Relaxed structures: FeNiO2

In FeNiO2, every Ni atom was replaced by Mg, Mn or Zn. Each began in the structure of FeNiO2, and the atoms and the lattice relaxed within its symmetry.

FeMgO2 (C2/m), spin-polarized, not the ground state, relaxed in PBEsol (VASP):
{"group": "C2/m", "cell": {"a": 5.197, "b": 2.927, "c": 5.218, "beta": 107.62}, "sites": [["Fe", "2a", 0, 0, 0], ["Mg", "2d", 0, 0.5, 0.5], ["O", "4i", 0.2382, 0, 0.7384]]}

FeMnO2 (C2/m), spin-polarized, relaxed in PBEsol (VASP):
{"group": "C2/m", "cell": {"a": 5.302, "b": 2.977, "c": 5.285, "beta": 107.93}, "sites": [["Fe", "2a", 0, 0, 0], ["Mn", "2d", 0, 0.5, 0.5], ["O", "4i", 0.2456, 0, 0.7539]]}

FeZnO2 (C2/m), spin-polarized, not the ground state, relaxed in PBEsol (VASP):
{"group": "C2/m", "cell": {"a": 5.28, "b": 2.901, "c": 5.33, "beta": 107.71}, "sites": [["Fe", "2a", 0, 0, 0], ["O", "4i", 0.2358, 0, 0.7476], ["Zn", "2d", 0, 0.5, 0.5]]}

FeZnO2 (C2/m), held on the lattice of FeNiO2, spin-polarized, relaxed in PBEsol (VASP):
{"group": "C2/m", "cell": {"a": 5.349, "b": 2.841, "c": 4.99, "beta": 106.77}, "sites": [["Fe", "2a", 0, 0, 0], ["O", "4i", 0.2406, 0, 0.7476], ["Zn", "2d", 0, 0.5, 0.5]]}
